Relaxed structures from a DFT study of InGaZnO4 (R3m) with Sb on 11.1% of the Ga sites (1.4×10²¹ cm⁻³); crystal with Ga and Zn in separate layers, periodic array of neutral dopants, at the undoped r2SCAN lattice

They can include metastable forms, forms that only their symmetry keeps from distorting, and reference structures, such as a clean host or a free molecule. Many lattices were held, and may come from another functional.

A doped cell (8 Ga, 9 In, 36 O, 1 Sb and 9 Zn atoms), relaxed in r2SCAN on the undoped crystal's lattice:
63
Lattice="-4.966 8.6013 0 9.932 0 0 4.966 -0.9557 -8.5883" pbc="T T T"
O 8.276 6.688 -8.282
O 4.965 0.969 -8.043
O 8.277 0.964 -8.023
O 11.589 0.973 -8.045
O 3.311 3.82 -8.038
O 6.611 3.816 -8.038
O 9.944 3.817 -8.04
O 1.659 6.678 -8.044
O 4.96 6.678 -8.045
Ga 4.979 1.004 -6.059
Ga 8.277 0.957 -6.059
Ga 11.572 1.011 -6.06
O 3.311 1.919 -6.098
O 6.624 1.91 -6.065
O 9.928 1.914 -6.065
Ga 3.312 3.819 -6.064
Ga 6.589 3.788 -6.06
Ga 9.967 3.788 -6.061
O 8.279 4.604 -6.087
O 1.664 4.774 -6.08
O 4.958 4.774 -6.08
Ga 1.704 6.677 -6.056
Ga 4.91 6.678 -6.056
Sb 8.266 6.697 -6.116
O 3.307 7.65 -6.09
O 0.156 7.733 -6.083
O 6.445 7.748 -6.081
O 8.277 0.948 -4.116
O 1.678 0.964 -4.103
O 4.945 0.959 -4.104
O 0.004 3.835 -4.101
O 3.311 3.812 -4.119
O 6.619 3.835 -4.102
O 1.657 6.682 -4.098
O 4.963 6.681 -4.097
O -1.654 6.685 -3.993
In 6.616 1.917 -3.064
In 9.938 1.918 -3.064
In 3.311 1.915 -3.024
In 1.657 4.771 -3.045
In 4.965 4.772 -3.046
In 8.277 4.757 -2.97
In 3.311 7.64 -3.019
In 0.013 7.654 -2.991
In 6.609 7.655 -2.994
O 3.311 0.015 -1.959
O 6.616 0.023 -2.004
O 9.938 0.023 -2.006
O 8.277 2.844 -1.983
O 1.654 2.867 -1.98
O 4.969 2.866 -1.981
O 0.017 5.726 -1.966
O 3.31 5.707 -2.006
O 6.606 5.726 -1.968
Zn 0.054 0.035 -0.057
Zn 6.565 0.038 -0.055
Zn 3.311 5.665 -0.062
Zn 3.31 0.005 0
Zn 1.657 2.867 -0.022
Zn 4.965 2.868 -0.023
Zn 8.278 2.867 -0.016
Zn 0 5.728 -0.01
Zn 6.623 5.729 -0.011
